Relaxed structures: SrYGa4

Films of SrYGa4 with (100) faces were cut to different thicknesses. Each has the bulk's composition, and bare surfaces. The in-plane lattice was held at the bulk's, and all atoms relaxed.

The (100) surface of SrYGa4 (I-4m2), 4.2 Å film, relaxed in r2SCAN:
12
Lattice="15.0047 0 0 0 4.2674 0 0 0 15.1068" pbc="T T F"
Ga 4.948 0 6.058
Sr 7.509 2.134 6.155
Ga 2.394 0 6.608
Ga 13.734 2.134 6.804
Ga 1.179 2.134 6.868
Y 11.5 0 7.293
Y 3.997 2.134 7.814
Ga 8.682 0 8.239
Ga 6.232 0 8.303
Ga 9.896 2.134 8.499
Sr 0.006 0 8.952
Ga 12.45 2.134 9.049

The (100) surface of SrYGa4 (I-4m2), 4.2 Å film, relaxed in PBEsol:
12
Lattice="14.9527 0 0 0 4.2165 0 0 0 15.1068" pbc="T T F"
Ga 4.948 0 6.047
Sr 7.496 2.108 6.211
Ga 2.398 0 6.586
Ga 1.166 2.108 6.836
Ga 13.661 2.108 6.766
Y 11.451 0 7.306
Y 3.975 2.108 7.801
Ga 6.185 0 8.341
Ga 8.642 0 8.271
Ga 9.875 2.108 8.521
Sr 0.019 0 8.896
Ga 12.424 2.108 9.06

The (100) surface of SrYGa4 (I-4m2), 6.3 Å film, relaxed in r2SCAN:
18
Lattice="15.0047 0 0 0 4.2674 0 0 0 17.2137" pbc="T T F"
Ga 13.644 2.134 6.229
Sr 7.444 2.134 6.366
Ga 4.983 0 6.472
Y 11.475 0 6.758
Ga 1.219 2.134 6.773
Ga 2.505 0 7.009
Ga 6.301 0 8.607
Ga 8.774 0 8.607
Sr 14.775 0 8.607
Y 3.885 2.134 8.607
Ga 10.032 2.134 8.607
Ga 12.49 2.134 8.607
Ga 2.505 0 10.204
Ga 1.219 2.134 10.441
Y 11.475 0 10.456
Ga 4.983 0 10.742
Sr 7.444 2.134 10.848
Ga 13.644 2.134 10.985

The (100) surface of SrYGa4 (I-4m2), 6.3 Å film, relaxed in PBEsol:
18
Lattice="14.9527 0 0 0 4.2165 0 0 0 17.2137" pbc="T T F"
Ga 13.589 2.108 6.254
Sr 7.443 2.108 6.396
Ga 4.962 0 6.495
Y 11.398 0 6.782
Ga 1.208 2.108 6.854
Ga 2.499 0 7.104
Ga 6.308 0 8.607
Ga 8.755 0 8.607
Sr 14.686 0 8.607
Y 3.916 2.108 8.607
Ga 10.008 2.108 8.607
Ga 12.443 2.108 8.607
Ga 2.499 0 10.11
Y 11.398 0 10.432
Ga 1.208 2.108 10.359
Ga 4.962 0 10.719
Sr 7.443 2.108 10.817
Ga 13.589 2.108 10.96

The (100) surface of SrYGa4 (I-4m2), 8.4 Å film, relaxed in r2SCAN:
24
Lattice="15.0047 0 0 0 4.2674 0 0 0 19.3206" pbc="T T F"
Ga 4.89 0 6.205
Sr 7.372 2.134 6.156
Ga 13.667 2.134 6.286
Ga 1.195 2.134 6.68
Ga 2.495 0 6.891
Y 11.54 0 6.867
Ga 8.801 0 8.104
Ga 6.18 0 8.365
Y 3.801 2.134 8.614
Ga 10.072 2.134 8.712
Ga 12.565 2.134 8.698
Sr 14.952 0 8.775
Sr 7.45 2.134 10.546
Ga 2.569 0 10.608
Ga 5.063 0 10.623
Y 11.303 0 10.706
Ga 13.683 2.134 10.956
Ga 1.299 2.134 11.217
Ga 9.998 2.134 12.429
Y 4.038 2.134 12.453
Ga 8.697 0 12.641
Ga 6.164 0 13.034
Ga 12.392 2.134 13.115
Sr 14.874 0 13.165

The (100) surface of SrYGa4 (I-4m2), 8.4 Å film, relaxed in PBEsol:
24
Lattice="14.9527 0 0 0 4.2165 0 0 0 19.3206" pbc="T T F"
Ga 4.886 0 6.213
Sr 7.374 2.108 6.219
Ga 13.598 2.108 6.275
Ga 1.181 2.108 6.742
Y 11.464 0 6.915
Ga 2.497 0 6.98
Ga 8.765 0 8.18
Ga 6.178 0 8.388
Y 3.823 2.108 8.602
Ga 12.513 2.108 8.702
Sr 14.877 0 8.761
Ga 10.035 2.108 8.8
Ga 2.559 0 10.52
Ga 5.037 0 10.619
Sr 7.401 2.108 10.56
Y 11.299 0 10.719
Ga 13.655 2.108 10.933
Ga 1.289 2.108 11.141
Ga 9.974 2.108 12.341
Y 3.987 2.108 12.405
Ga 8.658 0 12.578
Ga 6.121 0 13.046
Sr 14.85 0 13.101
Ga 12.362 2.108 13.107
